Relaxed structures: AgNaIn2Te4

The Na and Ag atoms of AgNaIn2Te4 were arranged in different patterns on the sites that they share. All patterns used one cell of 16 atoms with 4 of these sites, and the atoms and the lattice relaxed.

AgNaIn2Te4 (Fmm2), relaxed in PBEsol (GPAW):
{"group": "Fmm2", "cell": {"a": 9.024, "b": 9.026, "c": 13.698}, "sites": [["Ag", "4a", 0, 0, 0.9999], ["In", "8b", 0.25, 0.25, 0.25], ["Na", "4a", 0, 0, 0.5], ["Te", "8c", 0, 0.2356, 0.8717], ["Te", "8d", 0.2356, 0, 0.1283]]}

AgNaIn2Te4 (Amm2), relaxed in PBEsol (GPAW):
{"group": "Amm2", "cell": {"a": 4.49, "b": 9.027, "c": 13.708}, "sites": [["Ag", "2a", 0, 0, 0.9965], ["In", "4e", 0.5, 0.2493, 0.25], ["Na", "2a", 0, 0, 0.5035], ["Te", "2b", 0.5, 0, 0.3677], ["Te", "2b", 0.5, 0, 0.877], ["Te", "4d", 0, 0.2367, 0.1276]]}

AgNaIn2Te4 (Amm2), relaxed in BEEF-vdW (VASP):
{"group": "Amm2", "cell": {"a": 4.626, "b": 9.268, "c": 14.17}, "sites": [["Ag", "2a", 0, 0, 0.9974], ["In", "4e", 0.5, 0.2486, 0.25], ["Na", "2a", 0, 0, 0.5023], ["Te", "2b", 0.5, 0, 0.3678], ["Te", "2b", 0.5, 0, 0.8745], ["Te", "4d", 0, 0.2408, 0.129]]}

AgNaIn2Te4 (Pmm2), relaxed in PBEsol (GPAW):
{"group": "Pmm2", "cell": {"a": 4.495, "b": 9.037, "c": 6.864}, "sites": [["Ag", "1b", 0, 0.5, 0.9962], ["In", "2h", 0.5, 0.2604, 0.5007], ["Na", "1a", 0, 0, 0.0028], ["Te", "1c", 0.5, 0, 0.7194], ["Te", "1d", 0.5, 0.5, 0.7667], ["Te", "2g", 0, 0.2671, 0.2567]]}

AgNaIn2Te4 (Pmm2), relaxed in BEEF-vdW (VASP):
{"group": "Pmm2", "cell": {"a": 4.628, "b": 9.281, "c": 7.08}, "sites": [["Ag", "1b", 0, 0.5, 0.9977], ["In", "2h", 0.5, 0.2574, 0.5004], ["Na", "1a", 0, 0, 0.001], ["Te", "1c", 0.5, 0, 0.7244], ["Te", "1d", 0.5, 0.5, 0.7589], ["Te", "2g", 0, 0.2624, 0.2586]]}
